Trigonal LiNbS3 from first principles

LiNbS3 was derived from LiNbO3 (R-3c) by replacing O by S.

How was it computed?
PBEsol: plane-wave DFT (VASP), gave the structure
MACE-MPA-0: machine-learned potential, relaxed for itself

Computing times, on virtual CPUs of a shared server
Method | k-points | One run
PBEsol (VASP) | 6×6×6 | 2.9 min on 1 CPU
r2SCAN (VASP) | 6×6×6 | 4.2 min on 2 CPUs
MACE-MPA-0 | n/a | under 1 s on 1 CPU
One run is the wall time to compute the 10-atom cell from scratch, at fixed geometry with those k-points, plus any analysis of its bands, orbitals and charges, which differs between methods.

A machine-learned potential finds that this structure, once disturbed, distorts and gains at least 59 meV per atom. The density of states is a broadened average over interpolated bands, and can be 20% or more from the value at the Fermi level itself. The orbitals' densities at the program's own Fermi level add up to more than the PBEsol density of states. Two such values in three are over 10% too low, and some by half. The formation energy's elemental references include the S8 molecule.

Where are the atoms?
The crystal is trigonal (R-3c). Its primitive cell in JSON:
{"lattice_angstrom": [[0.0, -3.696, 5.3828], [3.2008, 1.848, 5.3828], [-3.2008, 1.848, 5.3828]], "species": ["Li", "Li", "S", "S", "S", "S", "S", "S", "Nb", "Nb"], "fractional": [[0.75, 0.75, 0.75], [0.25, 0.25, 0.25], [0.6272, 0.8728, 0.25], [0.8728, 0.25, 0.6272], [0.3728, 0.1272, 0.75], [0.75, 0.3728, 0.1272], [0.1272, 0.75, 0.3728], [0.25, 0.6272, 0.8728], [0.0, 0.0, 0.0], [0.5, 0.5, 0.5]]}

What is known of its stability?
At 0 K, MACE-MPA-0 finds it unstable against strain.

What does the calculation predict?
Formation energy (eV/atom): PBEsol gives −0.919, MACE-MPA-0 gives −0.832
Volume per atom (Å³): PBEsol gives 19.10, MACE-MPA-0 gives 19.98
Density of states at E_F (states/eV per atom): PBEsol gives 0.11

It has no band gap in PBEsol, and the states at the Fermi level are mainly S p and Nb d.